Relaxed structures: ErCoIn5

In ErCoIn5, one Co atom in 4 was replaced by Mn, Cu or Pd. All runs used one cell of 28 atoms, in which the atoms and the lattice relaxed.

ErCoIn5 (P4/mmm), spin-polarized, relaxed in PBEsol:
{"group": "P4/mmm", "cell": {"a": 4.502, "c": 7.382}, "sites": [["Co", "1b", 0, 0, 0.5], ["Er", "1a", 0, 0, 0], ["In", "1c", 0.5, 0.5, 0], ["In", "4i", 0, 0.5, 0.3055]]}

Mn substituting for Co in ErCoIn5 (P4/mmm), 1 in 4, spin-polarized, relaxed in PBEsol:
{"group": "I4/mmm", "cell": {"a": 9.063, "c": 14.75}, "sites": [["Co", "2b", 0, 0, 0.5], ["Co", "4c", 0, 0.5, 0], ["Er", "4d", 0, 0.5, 0.25], ["Er", "4e", 0, 0, 0.2481], ["In", "8f", 0.25, 0.25, 0.25], ["In", "16n", 0, 0.2498, 0.4025], ["In", "16n", 0, 0.2543, 0.0983], ["Mn", "2a", 0, 0, 0]]}

Cu substituting for Co in ErCoIn5 (P4/mmm), 1 in 4, spin-polarized, relaxed in PBEsol (doubtful):
{"group": "I4/mmm", "cell": {"a": 9.061, "c": 14.752}, "sites": [["Co", "2b", 0, 0, 0.5], ["Co", "4c", 0, 0.5, 0], ["Cu", "2a", 0, 0, 0], ["Er", "4d", 0, 0.5, 0.25], ["Er", "4e", 0, 0, 0.2474], ["In", "8f", 0.25, 0.25, 0.25], ["In", "16n", 0, 0.2482, 0.4024], ["In", "16n", 0, 0.2557, 0.0985]]}

Pd substituting for Co in ErCoIn5 (P4/mmm), 1 in 4, spin-polarized, relaxed in PBEsol:
{"group": "I4/mmm", "cell": {"a": 9.072, "c": 14.775}, "sites": [["Co", "2b", 0, 0, 0.5], ["Co", "4c", 0, 0.5, 0], ["Er", "4d", 0, 0.5, 0.25], ["Er", "4e", 0, 0, 0.2483], ["In", "8f", 0.25, 0.25, 0.25], ["In", "16n", 0, 0.2485, 0.4027], ["In", "16n", 0, 0.2573, 0.0992], ["Pd", "2a", 0, 0, 0]]}
